Relaxed structures: LaNbO4

Shear strain was applied to LaNbO4 between [100] and [010]. The strain is the decrease of the right angle between them, in hundredths of a radian. Only the atoms relaxed in the strained cells.

LaNbO4 (C2/c), relaxed in HSE06:
{"group": "C2/c", "cell": {"a": 7.407, "b": 11.573, "c": 5.243, "beta": 131.89}, "sites": [["La", "4e", 0, 0.1282, 0.75], ["Nb", "4e", 0, 0.3916, 0.25], ["O", "8f", 0.1486, 0.2956, 0.1583], ["O", "8f", 0.2402, 0.4656, 0.6748]]}

LaNbO4 (C2/c), +0.75% shear strain between [100] and [010], relaxed in HSE06:
{"group": "P-1", "cell": {"a": 5.232, "b": 5.531, "c": 6.838, "alpha": 112.19, "beta": 110.78, "gamma": 93.34}, "sites": [["La", "2i", 0.3787, 0.1291, 0.257], ["Nb", "2i", 0.1408, 0.3913, 0.785], ["O", "2i", 0.0291, 0.705, 0.9324], ["O", "2i", 0.1947, 0.8527, 0.4088], ["O", "2i", 0.2858, 0.4445, 0.5919], ["O", "2i", 0.4016, 0.225, 0.9307]]}

LaNbO4 (C2/c), +0.75% shear strain between [100] and [010], relaxed in PBEsol:
{"group": "P-1", "cell": {"a": 5.156, "b": 5.553, "c": 6.74, "alpha": 112.0, "beta": 110.06, "gamma": 94.93}, "sites": [["La", "2i", 0.3806, 0.131, 0.2611], ["Nb", "2i", 0.1488, 0.399, 0.7994], ["O", "2i", 0.011, 0.7036, 0.9371], ["O", "2i", 0.1925, 0.8531, 0.4091], ["O", "2i", 0.2842, 0.4447, 0.5909], ["O", "2i", 0.426, 0.2331, 0.9367]]}

LaNbO4 (C2/c), +0.75% shear strain between [100] and [010], relaxed in r2SCAN:
{"group": "P-1", "cell": {"a": 5.24, "b": 5.551, "c": 6.84, "alpha": 112.21, "beta": 110.75, "gamma": 93.47}, "sites": [["La", "2i", 0.3789, 0.1294, 0.2575], ["Nb", "2i", 0.1417, 0.3922, 0.7864], ["O", "2i", 0.0259, 0.7049, 0.9337], ["O", "2i", 0.1947, 0.8546, 0.4104], ["O", "2i", 0.2844, 0.4449, 0.5901], ["O", "2i", 0.4065, 0.227, 0.9323]]}

LaNbO4 (C2/c), +1.5% shear strain between [100] and [010], relaxed in HSE06:
{"group": "P-1", "cell": {"a": 5.232, "b": 5.531, "c": 6.815, "alpha": 111.99, "beta": 110.6, "gamma": 93.34}, "sites": [["La", "2i", 0.3788, 0.1298, 0.257], ["Nb", "2i", 0.1391, 0.3901, 0.7849], ["O", "2i", 0.0291, 0.7046, 0.9331], ["O", "2i", 0.1952, 0.8529, 0.4092], ["O", "2i", 0.2857, 0.4449, 0.5921], ["O", "2i", 0.4005, 0.2237, 0.9298]]}

LaNbO4 (C2/c), +1.5% shear strain between [100] and [010], relaxed in PBEsol:
{"group": "P-1", "cell": {"a": 5.156, "b": 5.554, "c": 6.717, "alpha": 111.8, "beta": 109.88, "gamma": 94.93}, "sites": [["La", "2i", 0.3807, 0.1315, 0.2611], ["Nb", "2i", 0.1478, 0.3983, 0.7993], ["O", "2i", 0.0112, 0.7036, 0.9372], ["O", "2i", 0.1921, 0.8528, 0.4092], ["O", "2i", 0.2846, 0.4451, 0.5908], ["O", "2i", 0.4257, 0.2328, 0.9363]]}

LaNbO4 (C2/c), +1.5% shear strain between [100] and [010], relaxed in r2SCAN:
{"group": "P-1", "cell": {"a": 5.24, "b": 5.551, "c": 6.817, "alpha": 112.01, "beta": 110.57, "gamma": 93.46}, "sites": [["La", "2i", 0.379, 0.13, 0.2576], ["Nb", "2i", 0.1401, 0.3912, 0.7862], ["O", "2i", 0.0261, 0.7046, 0.9343], ["O", "2i", 0.195, 0.8546, 0.4107], ["O", "2i", 0.2844, 0.4453, 0.5903], ["O", "2i", 0.4056, 0.226, 0.9314]]}

LaNbO4 (C2/c), +2.25% shear strain between [100] and [010], relaxed in HSE06:
{"group": "P-1", "cell": {"a": 5.232, "b": 5.531, "c": 6.792, "alpha": 111.78, "beta": 110.42, "gamma": 93.34}, "sites": [["La", "2i", 0.379, 0.1305, 0.2571], ["Nb", "2i", 0.1373, 0.3889, 0.7847], ["O", "2i", 0.0291, 0.7042, 0.9337], ["O", "2i", 0.1957, 0.853, 0.4096], ["O", "2i", 0.2857, 0.4452, 0.5924], ["O", "2i", 0.3994, 0.2224, 0.9288]]}

LaNbO4 (C2/c), +2.25% shear strain between [100] and [010], relaxed in PBEsol:
{"group": "P-1", "cell": {"a": 5.156, "b": 5.554, "c": 6.694, "alpha": 111.61, "beta": 109.7, "gamma": 94.92}, "sites": [["La", "2i", 0.3809, 0.132, 0.2611], ["Nb", "2i", 0.1468, 0.3975, 0.799], ["O", "2i", 0.0115, 0.7035, 0.9373], ["O", "2i", 0.1918, 0.8526, 0.4093], ["O", "2i", 0.2849, 0.4456, 0.5907], ["O", "2i", 0.4253, 0.2324, 0.9359]]}

LaNbO4 (C2/c), +2.25% shear strain between [100] and [010], relaxed in r2SCAN:
{"group": "P-1", "cell": {"a": 5.24, "b": 5.551, "c": 6.794, "alpha": 111.81, "beta": 110.39, "gamma": 93.46}, "sites": [["La", "2i", 0.3792, 0.1306, 0.2576], ["Nb", "2i", 0.1385, 0.3901, 0.786], ["O", "2i", 0.0263, 0.7044, 0.9348], ["O", "2i", 0.1953, 0.8547, 0.4111], ["O", "2i", 0.2845, 0.4457, 0.5904], ["O", "2i", 0.4046, 0.225, 0.9305]]}
